Relaxed structures: GaAlO3

One point defect at a time was put into GaAlO3: O vacancy (site 6 of 6); Ga vacancy (6-fold site). The perfect cell has 30 atoms. Its lattice was held, and the atoms relaxed.

GaAlO3 (P1), relaxed in PBEsol (VASP):
30
Lattice="-1.3682 -2.9836 5.5727 -4.6507 -1.4918 -5.5603 6.0189 -4.4754 -0.0124" pbc="T T T"
O 0.962 -4.476 -4.155
Al -3.183 -2.984 -3.804
O -1.319 -2.984 -3.199
O 2.676 -5.967 -2.487
O -3.343 -4.475 -2.475
Ga -1.477 -4.476 -1.756
Ga -1.477 -1.492 -1.756
O 0.407 -7.459 -1.447
O 0.407 -4.475 -1.447
Ga 1.406 -5.967 -1.12
Ga -4.613 -4.475 -1.107
Ga 1.406 -2.983 -1.12
O -1.833 -5.967 -0.555
O 4.186 -4.476 -0.567
O -1.833 -2.984 -0.555
O 1.792 -5.967 0.658
O -4.227 -4.475 0.671
O 1.792 -2.984 0.658
Al 4.673 -4.476 1.146
Al -1.346 -5.967 1.158
Al -1.346 -2.984 1.158
O -0.406 -4.476 1.418
O -0.406 -1.492 1.418
Al 1.468 -7.459 1.757
Al 1.468 -4.475 1.757
O 3.331 -4.475 2.361
O -2.688 -2.984 2.373
O 1.308 -5.967 3.085
Ga 3.174 -5.967 3.805
O -0.961 -4.475 4.125

A neutral O vacancy (site 6 of 6) in GaAlO3 (P1), 30-atom cell, relaxed in PBEsol (VASP):
29
Lattice="-1.3682 -2.9836 5.5727 -4.6507 -1.4918 -5.5603 6.0189 -4.4754 -0.0124" pbc="T T T"
O 0.965 -4.49 -4.188
Al -3.235 -3.098 -3.684
O -1.345 -2.951 -3.257
O 2.668 -5.967 -2.595
O -3.344 -4.497 -2.42
Ga -1.493 -4.487 -1.751
Ga -1.426 -1.48 -1.797
O 0.44 -7.512 -1.481
O 0.411 -4.46 -1.492
Ga 1.385 -5.985 -1.166
Ga 1.379 -2.94 -1.117
Ga -4.529 -4.464 -0.693
O -1.811 -5.983 -0.563
O 4.166 -4.482 -0.603
O -1.802 -2.965 -0.58
O 1.763 -5.943 0.631
O 1.765 -2.991 0.67
Al -1.343 -5.97 1.143
Al 4.653 -4.482 1.113
Al -1.331 -2.984 1.141
O -0.413 -4.481 1.411
O -0.397 -1.481 1.391
Al 1.442 -7.384 1.782
Al 1.451 -4.469 1.786
O 3.337 -4.489 2.345
O -2.721 -3.007 2.295
O 1.309 -5.968 3.088
Ga 3.217 -5.973 3.795
O -0.932 -4.405 4.124

A neutral Ga vacancy (6-fold site) in GaAlO3 (P1), 30-atom cell, spin-polarized, relaxed in PBEsol (VASP):
29
Lattice="-1.3682 -2.9836 5.5727 -4.6507 -1.4918 -5.5603 6.0189 -4.4754 -0.0124" pbc="T T T"
O 1.028 -4.482 -4.155
Al -3.105 -2.962 -3.758
O -1.311 -3.175 -3.309
O 2.616 -5.979 -2.6
O -3.356 -4.491 -2.497
Ga -1.444 -4.438 -1.799
O 0.443 -7.452 -1.463
O 0.431 -4.485 -1.416
Ga 1.386 -2.957 -1.15
Ga 1.511 -5.967 -1.146
Ga -4.611 -4.492 -1.13
O -1.785 -5.962 -0.573
O 3.981 -4.262 -0.438
O -2.003 -3.2 -0.447
O -4.154 -4.468 0.643
O 1.749 -2.996 0.647
O 1.755 -5.956 0.66
Al -1.318 -5.989 1.142
Al 4.686 -4.457 1.18
Al -1.355 -2.989 1.196
O -0.365 -1.49 1.314
O -0.409 -4.479 1.525
Al 1.524 -7.473 1.807
Al 1.49 -4.484 1.795
O 3.318 -7.274 2.304
O 3.346 -4.48 2.377
O 1.294 -5.936 3.085
Ga 3.196 -6.011 3.795
O -1.041 -4.462 4.155
